Relaxed structures: MgBeSn2As4

Films of MgBeSn2As4 with (100) faces were cut to different thicknesses. Each has the bulk's composition, and bare surfaces. The in-plane lattice was held at the bulk's, and all atoms relaxed.

MgBeSn2As4 (I-4), relaxed in HSE06:
{"group": "I-4", "cell": {"a": 5.803, "c": 11.754}, "sites": [["As", "8g", 0.2228, 0.2733, 0.8657], ["Be", "2d", 0, 0.5, 0.75], ["Mg", "2a", 0, 0, 0], ["Sn", "2b", 0, 0, 0.5], ["Sn", "2c", 0, 0.5, 0.25]]}

MgBeSn2As4 (I-4), relaxed in PBEsol:
{"group": "I-4", "cell": {"a": 5.78, "c": 11.757}, "sites": [["As", "8g", 0.2197, 0.2744, 0.8653], ["Be", "2d", 0, 0.5, 0.75], ["Mg", "2a", 0, 0, 0], ["Sn", "2b", 0, 0, 0.5], ["Sn", "2c", 0, 0.5, 0.25]]}

MgBeSn2As4 (I-4), relaxed in r2SCAN+D3(BJ):
{"group": "I-4", "cell": {"a": 5.775, "c": 11.71}, "sites": [["As", "8g", 0.2213, 0.273, 0.8659], ["Be", "2d", 0, 0.5, 0.75], ["Mg", "2a", 0, 0, 0], ["Sn", "2b", 0, 0, 0.5], ["Sn", "2c", 0, 0.5, 0.25]]}

The (100) surface of MgBeSn2As4 (I-4), 5.8 Å film, relaxed in HSE06:
16
Lattice="5.8032 0 0 0 11.7542 0 0 0 18.4978" pbc="T T F"
Sn 1.59 3.357 6.728
As 3.628 8.556 7.045
Mg 3.496 6.07 7.503
As 1.338 9.154 7.522
As 5.044 4.055 7.789
As 2.352 1.976 8.981
Sn 1.181 5.23 9.141
Be 4.321 8.617 9.079
Be 4.384 2.74 9.419
Sn 1.72 11.108 9.357
As 0.55 7.853 9.517
As 3.661 9.932 10.709
Mg 5.209 0.193 10.995
As 1.563 3.277 10.976
As 5.077 2.679 11.453
Sn 1.311 9.235 11.769

The (100) surface of MgBeSn2As4 (I-4), 5.8 Å film, relaxed in PBEsol:
16
Lattice="5.7797 0 0 0 11.757 0 0 0 18.4978" pbc="T T F"
Sn 1.705 3.42 6.79
As 3.578 8.532 6.974
As 1.279 9.121 7.458
Mg 3.543 6.077 7.622
As 5.078 4.036 7.813
As 2.411 1.984 9.015
Be 4.225 8.628 9.025
Sn 1.206 5.23 9.221
Sn 1.684 11.109 9.276
Be 4.445 2.75 9.473
As 0.479 7.862 9.483
As 3.591 9.914 10.685
Mg 5.126 0.198 10.875
As 1.61 3.242 11.04
As 5.091 2.654 11.524
Sn 1.184 9.298 11.708

The (100) surface of MgBeSn2As4 (I-4), 5.8 Å film, relaxed in r2SCAN:
16
Lattice="5.8088 0 0 0 11.768 0 0 0 18.4978" pbc="T T F"
Sn 1.601 3.406 6.753
As 3.596 8.528 7.016
Mg 3.486 6.049 7.503
As 1.316 9.141 7.487
As 5.07 4.081 7.843
As 2.388 1.993 8.979
Be 4.294 8.618 9.05
Sn 1.202 5.256 9.195
Sn 1.702 11.14 9.303
Be 4.42 2.734 9.448
As 0.516 7.877 9.518
As 3.643 9.965 10.655
Mg 5.227 0.165 10.994
As 1.589 3.257 11.01
As 5.117 2.644 11.482
Sn 1.304 9.29 11.744

The (100) surface of MgBeSn2As4 (I-4), 5.8 Å film, relaxed in r2SCAN+D3(BJ):
16
Lattice="5.7755 0 0 0 11.7096 0 0 0 18.4978" pbc="T T F"
Sn 1.63 3.317 6.717
As 3.574 8.541 7.031
Mg 3.553 6.065 7.529
As 1.281 9.102 7.512
As 5.082 4.048 7.797
As 2.399 1.949 8.973
Be 4.247 8.594 9.07
Sn 1.259 5.22 9.152
Sn 1.629 11.075 9.346
Be 4.416 2.739 9.427
As 0.488 7.804 9.525
As 3.581 9.903 10.701
Mg 5.111 0.211 10.969
As 1.607 3.247 10.986
As 5.089 2.687 11.467
Sn 1.258 9.172 11.78

The (100) surface of MgBeSn2As4 (I-4), 8.7 Å film, relaxed in HSE06:
24
Lattice="5.8032 0 0 0 11.7542 0 0 0 21.3877" pbc="T T F"
As 2.398 9.971 6.399
As 4.379 8.631 7.173
Sn 5.653 2.358 7.548
Be 0.788 8.991 7.688
Sn 3.399 0.214 7.947
Mg 3.517 6.269 8.094
As 1.335 7.204 9.032
As 4.211 4.066 9.207
As 4.597 9.904 9.244
As 1.623 1.481 9.429
Be 2.902 2.906 10.694
Sn 0 5.526 10.694
Sn 2.902 8.565 10.694
Mg 0 11.753 10.694
As 4.18 1.481 11.959
As 1.206 9.904 12.144
As 1.593 4.066 12.181
As 4.468 7.204 12.355
Mg 2.286 6.269 13.294
Sn 2.404 0.214 13.441
Be 5.015 8.991 13.699
Sn 0.151 2.358 13.84
As 1.424 8.631 14.215
As 3.405 9.971 14.988

The (100) surface of MgBeSn2As4 (I-4), 8.7 Å film, relaxed in PBEsol:
24
Lattice="5.7797 0 0 0 11.757 0 0 0 21.3877" pbc="T T F"
As 2.281 10.022 6.589
As 4.329 8.664 7.134
Sn 5.654 2.326 7.577
Sn 3.454 0.211 8.04
Be 0.744 9.067 7.976
Mg 3.576 6.29 8.089
As 1.327 7.123 8.994
As 4.194 4.047 9.184
As 4.685 9.823 9.28
As 1.662 1.524 9.465
Mg 0 0.071 10.694
Be 2.89 2.969 10.694
Sn 0 5.494 10.694
Sn 2.89 8.477 10.694
As 4.118 1.524 11.923
As 1.095 9.823 12.108
As 1.586 4.047 12.204
As 4.453 7.123 12.394
Sn 2.325 0.211 13.348
Mg 2.203 6.29 13.299
Be 5.035 9.067 13.412
Sn 0.126 2.326 13.81
As 1.451 8.664 14.254
As 3.499 10.022 14.799

The (100) surface of MgBeSn2As4 (I-4), 8.7 Å film, relaxed in r2SCAN:
24
Lattice="5.8088 0 0 0 11.768 0 0 0 21.3877" pbc="T T F"
As 2.313 9.988 6.449
As 4.332 8.642 7.135
Sn 5.669 2.37 7.55
Be 0.729 9.033 7.791
Sn 3.398 0.223 7.931
Mg 3.51 6.273 8.08
As 1.329 7.192 9.027
As 4.211 4.072 9.199
As 4.618 9.902 9.223
As 1.623 1.479 9.433
Be 2.904 2.907 10.694
Sn 0 5.523 10.694
Sn 2.904 8.56 10.694
Mg 0 11.761 10.694
As 4.186 1.479 11.954
As 1.598 4.072 12.189
As 1.191 9.902 12.165
As 4.48 7.192 12.361
Mg 2.299 6.273 13.308
Sn 2.41 0.223 13.457
Be 5.08 9.033 13.597
Sn 0.14 2.37 13.838
As 1.477 8.642 14.252
As 3.495 9.988 14.939

The (100) surface of MgBeSn2As4 (I-4), 8.7 Å film, relaxed in r2SCAN+D3(BJ):
24
Lattice="5.7755 0 0 0 11.7096 0 0 0 21.3877" pbc="T T F"
As 2.272 9.956 6.482
As 4.294 8.604 7.126
Sn 5.651 2.362 7.551
Be 0.71 9.006 7.845
Sn 3.391 0.231 7.947
Mg 3.494 6.238 8.069
As 1.317 7.141 9.026
As 4.185 4.047 9.197
As 4.602 9.839 9.226
As 1.616 1.472 9.445
Be 2.888 2.897 10.694
Sn 0 5.487 10.694
Sn 2.888 8.496 10.694
Mg 0 11.697 10.694
As 4.16 1.472 11.943
As 1.591 4.047 12.191
As 1.174 9.839 12.162
As 4.458 7.141 12.362
Mg 2.281 6.238 13.319
Sn 2.385 0.231 13.441
Be 5.066 9.006 13.543
Sn 0.125 2.362 13.837
As 1.481 8.604 14.262
As 3.504 9.956 14.906

The (100) surface of MgBeSn2As4 (I-4), 11.6 Å film, relaxed in HSE06:
32
Lattice="5.8032 0 0 0 11.7542 0 0 0 24.2777" pbc="T T F"
As 2.605 9.879 6.333
Sn 5.569 2.412 7.396
As 4.521 8.699 7.424
Be 0.958 8.988 7.587
Sn 3.389 0.22 7.863
Mg 3.465 6.37 8.173
As 4.177 4.103 9.118
As 1.552 1.505 9.216
As 1.364 7.417 9.176
As 4.42 10.069 9.441
Be 2.824 2.843 10.488
Sn 5.701 5.694 10.606
Mg 0.267 11.643 10.687
Sn 2.863 8.645 10.982
As 4.168 1.347 11.82
As 1.638 4.201 11.823
As 4.537 7.224 12.457
As 1.264 10.078 12.454
Sn 0.039 2.768 13.296
Mg 2.635 5.766 13.591
Sn 3.004 11.571 13.672
Be 0.077 8.72 13.79
As 4.285 4.191 14.837
As 1.538 1.54 15.102
As 1.35 7.382 15.062
As 4.527 9.98 15.159
Mg 5.239 0.493 16.105
Sn 5.316 6.097 16.415
Be 1.944 3.111 16.691
As 4.184 2.822 16.854
Sn 3.135 8.289 16.882
As 0.296 4.002 17.945

The (100) surface of MgBeSn2As4 (I-4), 11.6 Å film, relaxed in PBEsol:
32
Lattice="5.7797 0 0 0 11.757 0 0 0 24.2777" pbc="T T F"
As 2.559 9.898 6.383
Sn 5.535 2.399 7.425
As 4.485 8.687 7.436
Be 0.922 9.046 7.663
Sn 3.407 0.204 7.911
Mg 3.442 6.373 8.226
As 4.145 4.084 9.136
As 1.571 1.542 9.223
As 1.327 7.432 9.191
As 4.445 10.04 9.477
Be 2.833 2.841 10.514
Sn 5.664 5.69 10.626
Mg 0.314 11.656 10.67
Sn 2.849 8.631 11.015
As 4.149 1.325 11.761
As 1.657 4.207 11.819
As 4.521 7.204 12.517
As 1.233 10.085 12.459
Sn 0.041 2.752 13.262
Mg 2.576 5.778 13.608
Sn 3.006 11.569 13.652
Be 0.057 8.719 13.763
As 4.224 4.162 14.801
As 1.562 1.553 15.087
As 1.318 7.421 15.055
As 4.524 9.963 15.142
Mg 5.227 0.494 16.051
Sn 5.263 6.083 16.367
Be 1.968 3.168 16.615
As 4.185 2.809 16.841
Sn 3.134 8.277 16.853
As 0.331 4.02 17.895

The (100) surface of MgBeSn2As4 (I-4), 11.6 Å film, relaxed in r2SCAN:
32
Lattice="5.8088 0 0 0 11.768 0 0 0 24.2777" pbc="T T F"
As 2.595 9.882 6.321
Sn 5.585 2.421 7.397
As 4.524 8.706 7.415
Be 0.954 8.994 7.574
Sn 3.388 0.221 7.843
Mg 3.469 6.378 8.169
As 4.178 4.109 9.109
As 1.552 1.499 9.218
As 1.366 7.422 9.164
As 4.426 10.087 9.434
Be 2.823 2.847 10.482
Sn 5.705 5.701 10.602
Mg 0.259 11.657 10.69
Sn 2.863 8.661 10.977
As 4.175 1.35 11.819
As 1.643 4.21 11.822
As 4.538 7.234 12.458
As 1.261 10.094 12.455
Sn 0.041 2.777 13.3
Mg 2.645 5.773 13.587
Sn 3.009 11.585 13.676
Be 0.081 8.731 13.795
As 4.287 4.203 14.844
As 1.539 1.538 15.114
As 1.353 7.383 15.059
As 4.535 9.993 15.169
Mg 5.244 0.494 16.108
Sn 5.326 6.105 16.434
Be 1.95 3.11 16.704
As 4.19 2.822 16.862
Sn 3.129 8.305 16.88
As 0.31 3.998 17.957

The (100) surface of MgBeSn2As4 (I-4), 11.6 Å film, relaxed in r2SCAN+D3(BJ):
32
Lattice="5.7755 0 0 0 11.7096 0 0 0 24.2777" pbc="T T F"
As 2.576 9.843 6.334
Sn 5.563 2.419 7.402
As 4.496 8.658 7.422
Be 0.946 8.961 7.595
Sn 3.379 0.226 7.858
Mg 3.442 6.339 8.174
As 4.15 4.082 9.119
As 1.545 1.494 9.227
As 1.353 7.386 9.176
As 4.411 10.032 9.444
Be 2.812 2.827 10.493
Sn 5.668 5.672 10.607
Mg 0.266 11.598 10.694
Sn 2.847 8.614 10.986
As 4.151 1.338 11.812
As 1.639 4.189 11.822
As 4.512 7.192 12.465
As 1.249 10.044 12.456
Sn 0.041 2.76 13.292
Mg 2.622 5.743 13.583
Sn 2.996 11.526 13.671
Be 0.076 8.682 13.785
As 4.253 4.177 14.833
As 1.535 1.532 15.102
As 1.343 7.349 15.051
As 4.513 9.937 15.159
Mg 5.221 0.484 16.104
Sn 5.284 6.08 16.42
Be 1.942 3.106 16.683
As 4.167 2.803 16.855
Sn 3.1 8.273 16.876
As 0.312 3.988 17.944

The (100) surface of MgBeSn2As4 (I-4), 14.4 Å film, relaxed in HSE06:
40
Lattice="5.8032 0 0 0 11.7542 0 0 0 27.1676" pbc="T T F"
As 2.603 9.941 6.305
Sn 5.583 2.467 7.43
As 4.525 8.752 7.377
Be 0.961 9.017 7.537
Sn 3.384 0.287 7.844
Mg 3.536 6.397 8.165
As 1.379 7.396 9.092
As 4.174 4.122 9.162
As 1.568 1.547 9.255
As 4.436 10.13 9.386
Be 2.816 2.878 10.582
Sn 5.779 5.655 10.59
Mg 0.229 11.711 10.705
Sn 2.847 8.696 10.859
As 4.207 1.469 11.892
As 1.604 4.171 11.986
As 4.527 7.251 12.274
As 1.253 10.062 12.38
Sn 0 2.784 13.584
Mg 2.902 5.726 13.584
Be 0 8.623 13.584
Sn 2.902 11.686 13.584
As 4.551 10.062 14.788
As 1.276 7.251 14.894
As 4.199 4.171 15.182
As 1.596 1.469 15.276
Sn 2.956 8.696 16.308
Mg 5.574 11.711 16.462
Be 2.988 2.878 16.585
Sn 0.024 5.655 16.578
As 1.367 10.13 17.782
As 4.235 1.547 17.913
As 1.629 4.122 18.006
As 4.424 7.396 18.076
Mg 2.268 6.397 19.003
Sn 2.42 0.287 19.324
Be 4.842 9.017 19.631
Sn 0.22 2.467 19.737
As 1.278 8.752 19.791
As 3.2 9.941 20.863

The (100) surface of MgBeSn2As4 (I-4), 14.4 Å film, relaxed in PBEsol:
40
Lattice="5.7797 0 0 0 11.757 0 0 0 27.1676" pbc="T T F"
As 2.567 9.965 6.349
As 4.499 8.749 7.382
Sn 5.563 2.461 7.464
Be 0.937 9.077 7.608
Sn 3.406 0.281 7.884
Mg 3.535 6.404 8.219
As 1.353 7.406 9.091
As 4.142 4.1 9.183
As 1.588 1.57 9.274
As 4.473 10.112 9.411
Be 2.814 2.878 10.609
Sn 5.757 5.645 10.604
Mg 0.258 11.734 10.72
Sn 2.834 8.698 10.872
As 4.177 1.461 11.869
As 1.615 4.157 11.997
As 4.513 7.245 12.294
As 1.219 10.058 12.395
Sn 0 2.763 13.584
Mg 2.89 5.723 13.584
Be 0 8.606 13.584
Sn 2.89 11.678 13.584
As 4.56 10.058 14.773
As 1.267 7.245 14.873
As 4.165 4.157 15.17
As 1.602 1.461 15.299
Sn 2.946 8.698 16.296
Mg 5.521 11.734 16.448
Be 2.966 2.878 16.559
Sn 0.022 5.645 16.564
As 1.306 10.112 17.756
As 4.192 1.57 17.894
As 1.638 4.1 17.984
As 4.426 7.406 18.077
Mg 2.244 6.404 18.949
Sn 2.373 0.281 19.284
Be 4.842 9.077 19.559
Sn 0.216 2.461 19.704
As 1.28 8.749 19.786
As 3.213 9.965 20.818

The (100) surface of MgBeSn2As4 (I-4), 14.4 Å film, relaxed in r2SCAN:
40
Lattice="5.8088 0 0 0 11.768 0 0 0 27.1676" pbc="T T F"
As 2.595 9.942 6.29
Sn 5.6 2.48 7.43
As 4.529 8.758 7.366
Be 0.959 9.023 7.523
Sn 3.383 0.288 7.821
Mg 3.538 6.405 8.159
As 1.382 7.404 9.081
As 4.175 4.129 9.153
As 1.569 1.542 9.253
As 4.444 10.147 9.376
Be 2.815 2.88 10.576
Sn 5.784 5.663 10.586
Mg 0.222 11.725 10.703
Sn 2.851 8.711 10.855
As 4.212 1.47 11.887
As 1.609 4.177 11.984
As 4.526 7.257 12.278
As 1.249 10.078 12.375
Sn 0 2.788 13.584
Mg 2.904 5.729 13.584
Be 0 8.634 13.584
Sn 2.904 11.7 13.584
As 4.56 10.078 14.793
As 1.282 7.257 14.89
As 4.2 4.177 15.184
As 1.597 1.47 15.281
Sn 2.958 8.711 16.312
Mg 5.587 11.725 16.465
Be 2.993 2.88 16.592
Sn 0.024 5.663 16.581
As 1.365 10.147 17.791
As 4.24 1.542 17.914
As 1.634 4.129 18.015
As 4.426 7.404 18.086
Mg 2.271 6.405 19.008
Sn 2.426 0.288 19.347
Be 4.85 9.023 19.645
Sn 0.209 2.48 19.737
As 1.28 8.758 19.802
As 3.214 9.942 20.877

The (100) surface of MgBeSn2As4 (I-4), 14.4 Å film, relaxed in r2SCAN+D3(BJ):
40
Lattice="5.7755 0 0 0 11.7096 0 0 0 27.1676" pbc="T T F"
As 2.572 9.909 6.312
Sn 5.58 2.477 7.445
As 4.498 8.713 7.377
Be 0.948 8.993 7.552
Sn 3.375 0.296 7.845
Mg 3.513 6.367 8.172
As 1.368 7.367 9.096
As 4.146 4.103 9.17
As 1.562 1.536 9.275
As 4.429 10.091 9.391
Be 2.803 2.863 10.594
Sn 5.751 5.631 10.598
Mg 0.226 11.663 10.717
Sn 2.834 8.665 10.867
As 4.189 1.459 11.889
As 1.604 4.155 11.993
As 4.503 7.218 12.285
As 1.238 10.024 12.383
Sn 0 2.771 13.584
Mg 2.888 5.702 13.584
Be 0 8.585 13.584
Sn 2.888 11.641 13.584
As 4.538 10.024 14.785
As 1.273 7.218 14.882
As 4.171 4.155 15.175
As 1.587 1.459 15.278
Sn 2.941 8.665 16.301
Mg 5.549 11.663 16.451
Be 2.972 2.863 16.573
Sn 0.025 5.631 16.57
As 1.347 10.091 17.777
As 4.213 1.536 17.893
As 1.629 4.103 17.997
As 4.408 7.367 18.071
Mg 2.262 6.367 18.996
Sn 2.401 0.296 19.322
Be 4.828 8.993 19.616
Sn 0.196 2.477 19.722
As 1.278 8.713 19.791
As 3.204 9.909 20.855
